Relaxed structures: SnGe7Si2

In SnGe7Si2, one Ge atom in 21 (site 4 of 7) was replaced by B, P or As. All runs used one cell of 30 atoms, in which the atoms and the lattice relaxed.

SnGe7Si2 (Cm), relaxed in PBEsol:
{"group": "Cm", "cell": {"a": 6.988, "b": 4.035, "c": 16.689, "beta": 98.03}, "sites": [["Ge", "2a", 0.0989, 0.5, 0.7968], ["Ge", "2a", 0.1486, 0.5, 0.9459], ["Ge", "2a", 0.1998, 0, 0.5994], ["Ge", "2a", 0.2494, 0, 0.7481], ["Ge", "2a", 0.3005, 0.5, 0.4015], ["Ge", "2a", 0.3502, 0.5, 0.5506], ["Ge", "2a", 0.4039, 0, 0.2118], ["Si", "2a", 0.452, 0, 0.356], ["Si", "2a", 0.4972, 0.5, 0.9916], ["Sn", "2a", 0.0494, 0, 0.1482]]}

B substituting for Ge (site 4 of 7) in SnGe7Si2 (Cm), 1 in 21, relaxed in PBEsol:
30
Lattice="-5.9607 -3.4414 -0.0014 5.9606 -3.4412 0.0007 1.9895 1.1487 16.4322" pbc="T T T"
Si -1.997 -3.447 0.163
Si 1.998 -3.447 0.194
Si 5.961 -3.429 0.194
Ge -0.005 -4.566 0.964
Ge -1.97 -1.162 0.964
Ge 1.974 -1.154 0.965
Ge -0.002 -4.535 3.425
Ge -1.941 -1.176 3.425
Ge 1.944 -1.172 3.426
Ge 1.985 -5.734 4.183
Ge 3.974 -2.296 4.184
Ge 0.001 -2.294 4.46
Ge 1.987 -5.733 6.622
B 0.002 -2.293 6.579
Ge 3.976 -2.295 6.623
Ge -1.759 -3.31 7.246
Ge 1.761 -3.308 7.248
Ge 0.002 -0.263 7.248
Ge -1.964 -3.428 9.714
Ge 1.966 -3.425 9.716
Ge 0.004 -0.026 9.716
Si 0.002 -4.602 10.496
Si 3.963 -4.58 10.497
Si 2.002 -1.139 10.511
Ge 0.002 -4.605 12.878
Ge 3.96 -4.578 12.878
Ge 2.005 -1.137 12.898
Sn 1.989 -5.726 14.043
Sn -0.005 -2.297 13.999
Sn 3.983 -2.297 14.043

P substituting for Ge (site 4 of 7) in SnGe7Si2 (Cm), 1 in 21, relaxed in PBEsol:
30
Lattice="-6.0545 -3.4956 0.0003 6.0539 -3.4946 -0.0001 2.0176 1.1649 16.4626" pbc="T T T"
Si -2.026 -3.499 0.136
Si 2.023 -3.499 0.151
Si 6.053 -3.487 0.151
Ge -0.003 -4.644 0.888
Ge -2.006 -1.175 0.888
Ge 2.007 -1.171 0.888
Ge -0.001 -4.658 3.357
Ge -2.017 -1.167 3.357
Ge 2.019 -1.164 3.356
Ge 2.017 -5.824 4.126
Ge 4.036 -2.331 4.126
Ge 0.001 -2.329 4.189
Ge 2.017 -5.824 6.563
P -0.001 -2.33 6.599
Ge 4.036 -2.33 6.563
Ge -1.986 -3.477 7.397
Ge 1.986 -3.474 7.397
Ge 0.002 -0.038 7.397
Ge -2.001 -3.485 9.865
Ge 1.997 -3.483 9.865
Ge 0 -0.024 9.865
Si -0.002 -4.673 10.593
Si 4.024 -4.654 10.592
Si 2.027 -1.159 10.6
Ge 0 -4.669 12.975
Ge 4.028 -4.655 12.975
Ge 2.026 -1.16 12.985
Sn 2.018 -5.821 14.026
Sn -0.004 -2.332 14.002
Sn 4.04 -2.332 14.026

As substituting for Ge (site 4 of 7) in SnGe7Si2 (Cm), 1 in 21, relaxed in PBEsol:
30
Lattice="-6.0712 -3.5052 0.0008 6.0712 -3.5052 -0.0004 2.0221 1.1675 16.5188" pbc="T T T"
Si -2.025 -3.506 0.135
Si 2.024 -3.506 0.139
Si 6.07 -3.505 0.138
Ge -0.001 -4.668 0.876
Ge -2.019 -1.172 0.876
Ge 2.019 -1.171 0.875
Ge 0 -4.682 3.346
Ge 4.04 -4.67 3.346
Ge 2.032 -1.164 3.344
Ge -4.048 -2.337 4.136
Ge 0.001 -2.336 4.123
Ge 4.047 -2.337 4.136
Ge -4.048 -2.337 6.584
As 0 -2.337 6.627
Ge 4.047 -2.338 6.583
Ge -2.061 -3.527 7.454
Ge 2.062 -3.526 7.454
Ge 6.072 -3.462 7.454
Ge -2.019 -3.502 9.92
Ge 2.014 -3.501 9.92
Ge -0.002 -0.01 9.92
Si -0.002 -4.68 10.647
Si 4.041 -4.672 10.647
Si 2.026 -1.167 10.649
Ge -0.001 -4.677 13.032
Ge 4.045 -4.673 13.031
Ge 2.025 -1.168 13.033
Sn 2.023 -5.841 14.067
Sn -0.002 -2.338 14.06
Sn 4.048 -2.338 14.067

As substituting for Ge (site 4 of 7) in SnGe7Si2 (Cm), 1 in 21, relaxed in r2SCAN:
30
Lattice="-6.0783 -3.5093 0.0003 6.0792 -3.5109 -0.0001 2.0256 1.1695 16.5362" pbc="T T T"
Si -2.026 -3.51 0.137
Si 2.026 -3.511 0.139
Si 0 0 0.139
Ge 0 -4.675 0.882
Ge -2.022 -1.173 0.882
Ge 2.022 -1.173 0.882
Ge 0.001 -4.688 3.354
Ge 4.046 -4.676 3.354
Ge 2.035 -1.166 3.353
Ge -4.053 -2.34 4.144
Ge 0.001 -2.34 4.129
Ge 4.052 -2.341 4.144
Ge -4.052 -2.339 6.593
As 0.001 -2.34 6.637
Ge 4.053 -2.341 6.593
Ge -2.069 -3.535 7.458
Ge 2.07 -3.535 7.458
Ge 6.08 -3.461 7.458
Ge -2.021 -3.507 9.924
Ge 2.02 -3.507 9.923
Ge 0 -0.007 9.923
Si -0.001 -4.684 10.658
Si 4.049 -4.68 10.658
Si 2.028 -1.169 10.659
Ge 0.001 -4.681 13.045
Ge 4.052 -4.68 13.045
Ge 2.027 -1.17 13.045
Sn -4.052 -2.339 14.076
Sn 0 -2.34 14.072
Sn 4.053 -2.341 14.076
